Trigonal LuCoTeSe from first principles

LuCoTeSe was built from ScCoTeSe (P3m1; itself made from ScTe by substitution) by replacing Sc by Lu.

Method
Structure relaxed by LDA in the program VASP. Relaxed separately: the machine-learned potential PET-OMat-S.

Computing times, on virtual CPUs of a shared server
Method | k-points | One run
LDA (VASP) | 11×11×6 | not given
r2SCAN (GPAW) | 11×11×6 | 10 min on 2 CPUs
PET-OMat-S | n/a | under 1 s on 1 CPU
One run is the wall time to compute the 4-atom cell from scratch, at fixed geometry with those k-points, plus any analysis of its bands, orbitals and charges, which differs between methods.

The density of states is a broadened average over interpolated bands, and can be 20% or more from the value at the Fermi level itself. The properties listed below are for a state with no moment on Co. The Fermi velocity is from interpolated bands, which at times puts it 10 to 20% too low.

Properties
Formation energy (eV/atom): LDA gives −0.840, PET-OMat-S gives −0.797
Volume per atom (Å³): LDA gives 18.95, PET-OMat-S gives 23.08
Density of states at E_F (states/eV per atom): LDA gives 0.71
Mean Fermi velocity (10⁵ m/s): LDA gives 3.3

It has no band gap in LDA, and the states at the Fermi level are mainly Co d.

Stability
At 0 K, PET-OMat-S finds it unstable against strain.

Structure
The crystal is trigonal (P3m1). Its primitive cell in extended XYZ format, in Å:
4
Lattice="3.7356 0 0 -1.8678 3.2352 0 0 0 6.2718" pbc="T T T"
Lu 0 0 3.268
Co 0 0 6.189
Se 1.868 1.078 4.991
Te 0 2.157 1.231